Relaxed structures: MgCd2Zn5Se8

In MgCd2Zn5Se8, every Se atom was replaced by O, S or Te. Each began in the structure of MgCd2Zn5Se8, and the atoms and the lattice relaxed within its symmetry.

MgCd2Zn5Se8 (P3m1), relaxed in r2SCAN:
{"group": "P3m1", "cell": {"a": 4.098, "c": 27.112}, "sites": [["Cd", "1c", "2/3", "1/3", 0.2484], ["Cd", "1c", "2/3", "1/3", 0.7531], ["Mg", "1a", 0, 0, 0.3792], ["Se", "1a", 0, 0, 0.2085], ["Se", "1a", 0, 0, 0.4744], ["Se", "1a", 0, 0, 0.7132], ["Se", "1a", 0, 0, 0.9701], ["Se", "1c", "2/3", "1/3", 0.0897], ["Se", "1c", "2/3", "1/3", 0.3456], ["Se", "1c", "2/3", "1/3", 0.5944], ["Se", "1c", "2/3", "1/3", 0.8506], ["Zn", "1a", 0, 0, 0.1181], ["Zn", "1a", 0, 0, 0.6228], ["Zn", "1a", 0, 0, 0.8794], ["Zn", "1c", "2/3", "1/3", 0.5038], ["Zn", "1c", "2/3", "1/3", 0.9989]]}

MgCd2Zn5Se8 (P3m1), relaxed in PBEsol:
{"group": "P3m1", "cell": {"a": 4.073, "c": 26.949}, "sites": [["Cd", "1c", "2/3", "1/3", 0.2479], ["Cd", "1c", "2/3", "1/3", 0.7533], ["Mg", "1a", 0, 0, 0.3793], ["Se", "1a", 0, 0, 0.2083], ["Se", "1a", 0, 0, 0.475], ["Se", "1a", 0, 0, 0.7136], ["Se", "1a", 0, 0, 0.97], ["Se", "1c", "2/3", "1/3", 0.0895], ["Se", "1c", "2/3", "1/3", 0.3448], ["Se", "1c", "2/3", "1/3", 0.5948], ["Se", "1c", "2/3", "1/3", 0.8505], ["Zn", "1a", 0, 0, 0.1179], ["Zn", "1a", 0, 0, 0.6231], ["Zn", "1a", 0, 0, 0.8792], ["Zn", "1c", "2/3", "1/3", 0.5041], ["Zn", "1c", "2/3", "1/3", 0.9987]]}

MgCd2Zn5O8 (P3m1), relaxed in r2SCAN:
{"group": "P3m1", "cell": {"a": 3.302, "c": 21.724}, "sites": [["Cd", "1c", "2/3", "1/3", 0.2524], ["Cd", "1c", "2/3", "1/3", 0.7523], ["Mg", "1a", 0, 0, 0.3809], ["O", "1a", 0, 0, 0.2074], ["O", "1a", 0, 0, 0.4713], ["O", "1a", 0, 0, 0.7074], ["O", "1a", 0, 0, 0.9722], ["O", "1c", "2/3", "1/3", 0.0903], ["O", "1c", "2/3", "1/3", 0.3541], ["O", "1c", "2/3", "1/3", 0.5903], ["O", "1c", "2/3", "1/3", 0.8541], ["Zn", "1a", 0, 0, 0.1178], ["Zn", "1a", 0, 0, 0.6178], ["Zn", "1a", 0, 0, 0.8817], ["Zn", "1c", "2/3", "1/3", 0.5], ["Zn", "1c", "2/3", "1/3", 0.9998]]}

MgCd2Zn5O8 (P3m1), relaxed in PBEsol:
{"group": "P3m1", "cell": {"a": 3.297, "c": 21.696}, "sites": [["Cd", "1c", "2/3", "1/3", 0.2525], ["Cd", "1c", "2/3", "1/3", 0.7525], ["Mg", "1a", 0, 0, 0.3805], ["O", "1a", 0, 0, 0.2075], ["O", "1a", 0, 0, 0.4714], ["O", "1a", 0, 0, 0.7076], ["O", "1a", 0, 0, 0.9721], ["O", "1c", "2/3", "1/3", 0.0903], ["O", "1c", "2/3", "1/3", 0.3537], ["O", "1c", "2/3", "1/3", 0.5905], ["O", "1c", "2/3", "1/3", 0.8539], ["Zn", "1a", 0, 0, 0.1179], ["Zn", "1a", 0, 0, 0.6181], ["Zn", "1a", 0, 0, 0.8815], ["Zn", "1c", "2/3", "1/3", 0.5], ["Zn", "1c", "2/3", "1/3", 0.9998]]}

MgCd2Zn5S8 (P3m1), relaxed in r2SCAN:
{"group": "P3m1", "cell": {"a": 3.906, "c": 25.838}, "sites": [["Cd", "1c", "2/3", "1/3", 0.2485], ["Cd", "1c", "2/3", "1/3", 0.7532], ["Mg", "1a", 0, 0, 0.3796], ["S", "1a", 0, 0, 0.2078], ["S", "1a", 0, 0, 0.4746], ["S", "1a", 0, 0, 0.7124], ["S", "1a", 0, 0, 0.9703], ["S", "1c", "2/3", "1/3", 0.0894], ["S", "1c", "2/3", "1/3", 0.3462], ["S", "1c", "2/3", "1/3", 0.5941], ["S", "1c", "2/3", "1/3", 0.8512], ["Zn", "1a", 0, 0, 0.1177], ["Zn", "1a", 0, 0, 0.6223], ["Zn", "1a", 0, 0, 0.8799], ["Zn", "1c", "2/3", "1/3", 0.5037], ["Zn", "1c", "2/3", "1/3", 0.9989]]}

MgCd2Zn5S8 (P3m1), relaxed in PBEsol:
{"group": "P3m1", "cell": {"a": 3.881, "c": 25.671}, "sites": [["Cd", "1c", "2/3", "1/3", 0.2481], ["Cd", "1c", "2/3", "1/3", 0.7534], ["Mg", "1a", 0, 0, 0.3797], ["S", "1a", 0, 0, 0.2076], ["S", "1a", 0, 0, 0.4751], ["S", "1a", 0, 0, 0.7129], ["S", "1a", 0, 0, 0.9702], ["S", "1c", "2/3", "1/3", 0.0893], ["S", "1c", "2/3", "1/3", 0.3454], ["S", "1c", "2/3", "1/3", 0.5946], ["S", "1c", "2/3", "1/3", 0.8511], ["Zn", "1a", 0, 0, 0.1175], ["Zn", "1a", 0, 0, 0.6227], ["Zn", "1a", 0, 0, 0.8796], ["Zn", "1c", "2/3", "1/3", 0.5041], ["Zn", "1c", "2/3", "1/3", 0.9987]]}

MgCd2Zn5Te8 (P3m1), relaxed in r2SCAN:
{"group": "P3m1", "cell": {"a": 4.413, "c": 29.255}, "sites": [["Cd", "1c", "2/3", "1/3", 0.2475], ["Cd", "1c", "2/3", "1/3", 0.7531], ["Mg", "1a", 0, 0, 0.379], ["Te", "1a", 0, 0, 0.209], ["Te", "1a", 0, 0, 0.4749], ["Te", "1a", 0, 0, 0.7145], ["Te", "1a", 0, 0, 0.9696], ["Te", "1c", "2/3", "1/3", 0.0896], ["Te", "1c", "2/3", "1/3", 0.3437], ["Te", "1c", "2/3", "1/3", 0.5952], ["Te", "1c", "2/3", "1/3", 0.8497], ["Zn", "1a", 0, 0, 0.1184], ["Zn", "1a", 0, 0, 0.624], ["Zn", "1a", 0, 0, 0.8787], ["Zn", "1c", "2/3", "1/3", 0.5044], ["Zn", "1c", "2/3", "1/3", 0.9987]]}

MgCd2Zn5Te8 (P3m1), relaxed in PBEsol:
{"group": "P3m1", "cell": {"a": 4.376, "c": 29.015}, "sites": [["Cd", "1c", "2/3", "1/3", 0.247], ["Cd", "1c", "2/3", "1/3", 0.7534], ["Mg", "1a", 0, 0, 0.3792], ["Te", "1a", 0, 0, 0.2087], ["Te", "1a", 0, 0, 0.4755], ["Te", "1a", 0, 0, 0.7149], ["Te", "1a", 0, 0, 0.9694], ["Te", "1c", "2/3", "1/3", 0.0894], ["Te", "1c", "2/3", "1/3", 0.343], ["Te", "1c", "2/3", "1/3", 0.5957], ["Te", "1c", "2/3", "1/3", 0.8497], ["Zn", "1a", 0, 0, 0.1181], ["Zn", "1a", 0, 0, 0.6243], ["Zn", "1a", 0, 0, 0.8785], ["Zn", "1c", "2/3", "1/3", 0.5048], ["Zn", "1c", "2/3", "1/3", 0.9985]]}

MgCd2Zn5S8 (P3m1), held on the lattice of MgCd2Zn5Se8, relaxed in r2SCAN:
{"group": "P3m1", "cell": {"a": 4.098, "c": 27.113}, "sites": [["Cd", "1c", "2/3", "1/3", 0.2467], ["Cd", "1c", "2/3", "1/3", 0.7517], ["Mg", "1a", 0, 0, 0.3786], ["S", "1a", 0, 0, 0.2084], ["S", "1a", 0, 0, 0.4748], ["S", "1a", 0, 0, 0.7134], ["S", "1a", 0, 0, 0.9703], ["S", "1c", "2/3", "1/3", 0.0895], ["S", "1c", "2/3", "1/3", 0.3454], ["S", "1c", "2/3", "1/3", 0.5946], ["S", "1c", "2/3", "1/3", 0.8508], ["Zn", "1a", 0, 0, 0.1184], ["Zn", "1a", 0, 0, 0.6234], ["Zn", "1a", 0, 0, 0.8801], ["Zn", "1c", "2/3", "1/3", 0.5045], ["Zn", "1c", "2/3", "1/3", 0.9993]]}

MgCd2Zn5S8 (P3m1), held on the lattice of MgCd2Zn5Se8, relaxed in PBEsol:
{"group": "P3m1", "cell": {"a": 4.073, "c": 26.949}, "sites": [["Cd", "1c", "2/3", "1/3", 0.2463], ["Cd", "1c", "2/3", "1/3", 0.752], ["Mg", "1a", 0, 0, 0.3784], ["S", "1a", 0, 0, 0.2083], ["S", "1a", 0, 0, 0.4754], ["S", "1a", 0, 0, 0.714], ["S", "1a", 0, 0, 0.9701], ["S", "1c", "2/3", "1/3", 0.0894], ["S", "1c", "2/3", "1/3", 0.3445], ["S", "1c", "2/3", "1/3", 0.5951], ["S", "1c", "2/3", "1/3", 0.8506], ["Zn", "1a", 0, 0, 0.1182], ["Zn", "1a", 0, 0, 0.6239], ["Zn", "1a", 0, 0, 0.8798], ["Zn", "1c", "2/3", "1/3", 0.505], ["Zn", "1c", "2/3", "1/3", 0.9991]]}
